Triclinic BeZnIBr3 from first principles

This crystal was modelled from BeZnI4 (I222) by replacing 75% of the I by Br in an ordered pattern.

How was it computed?
VASP relaxed the cell in HSE06+D3, with PBE PAW potentials (Be, Zn, Br, I_GW), a 450 eV cutoff, Gaussian smearing of 0.02 eV, 25% exact exchange screened at 0.2 1/Å, and energies, forces and stresses corrected to twice the k-points along each axis by r2SCAN's change. A copy was also relaxed with r2SCAN+D3(BJ) (our DFT code) and the machine-learned potential SevenNet-l3i5+D3(BJ).

Computing times, on virtual CPUs of a shared AMD EPYC server
Method | k-points | One run
HSE06+D3 (VASP) | 2×2×2 | not given
r2SCAN+D3(BJ) (our DFT code) | 6×6×6 | 2.4 min on 1 CPU
LAK (VASP) | 6×6×6 | not given
TASK (GPAW) | 6×6×6 | not given
HISS+SOC (our DFT code) | 3×3×3 | 3.3 min on 2 CPUs
HSE06+BSE (VASP) | 5×5×5 | not given
SevenNet-l3i5+D3(BJ) | n/a | under 1 s on 1 CPU
One run is the wall time to compute the 6-atom cell from scratch, at fixed geometry with those k-points, plus any analysis of its bands, orbitals and charges, which differs between methods. Semilocal runs correct the energies, forces and stresses of HSE06+D3 (VASP) for a coarse k-mesh, and a single run's time leaves them out. The time of a method with +BSE in its name includes its semilocal bands and screening, but not the run whose gap it borrows.

Spin-orbit coupling is left out of the properties listed below, though the crystal holds I. The formation energy's elemental references include the Br2 molecule and the I2 molecule. HSE06+D3 (VASP): In tests on layered crystals, this functional mostly had a layer's own lattice within 1%, but put the layers 2 to 3% too far apart. The HSE06+D3 k-mesh is coarse, which can put its gap about 0.1 eV off.

What does the calculation predict?
Method | Band gap (eV) | Formation energy (eV/atom) | Volume per atom (Å³) | Bulk modulus (GPa)
HSE06+D3 | 4.99 | n/a | 32.99 | n/a
r2SCAN+D3(BJ) | 4.34 | −1.140 | 30.99 | n/a
SevenNet-l3i5+D3(BJ) | n/a | −1.033 | 29.46 | 11

In HSE06+D3 the gap is indirect; the valence edge is mainly I p and Br p. Excitons were added by the Bethe-Salpeter equation (HSE06+BSE, in VASP), on PBEsol bands moved rigidly to the gap of HSE06+D3. In tests, such excitons' binding energies lay up to 35% above those of published calculations. The ions are held still. In a polar crystal their screening weakens the real binding, at times severalfold if it is well under 1 eV. The equation's k-mesh and limited bands can put its refractive index 5% off, or 10% near the absorption edge. HSE06's gap is often 1 to 3 eV too narrow in a wide-gap crystal, and about 1 eV in a thin film, which puts the excitons too low by as much, and an index up to 15% too high. In HSE06+BSE, the lowest direct exciton's binding energy is 1.24 eV, the lowest bright exciton's energy is 4.22 eV and the mean refractive index at 589 nm is 1.99. The binding energy counts from the smallest direct gap, and that exciton is dark or weak.

What is known of its stability?
At 0 K, HSE06+D3 finds no imaginary vibration at the zone centre.

Where are the atoms?
The crystal is triclinic (P1). Its primitive cell in extended XYZ format, in Å:
6
Lattice="-3.1391 2.9209 5.5581 3.0344 -3.0361 5.5576 3.0491 2.9369 -5.6199" pbc="T T T"
Be 3.076 -0.009 -0.077
Zn 3.042 2.93 -5.604
Br 1.219 1.638 4.246
Br 1.682 1.171 -1.292
Br 4.418 1.257 1.107
I -1.457 1.543 6.96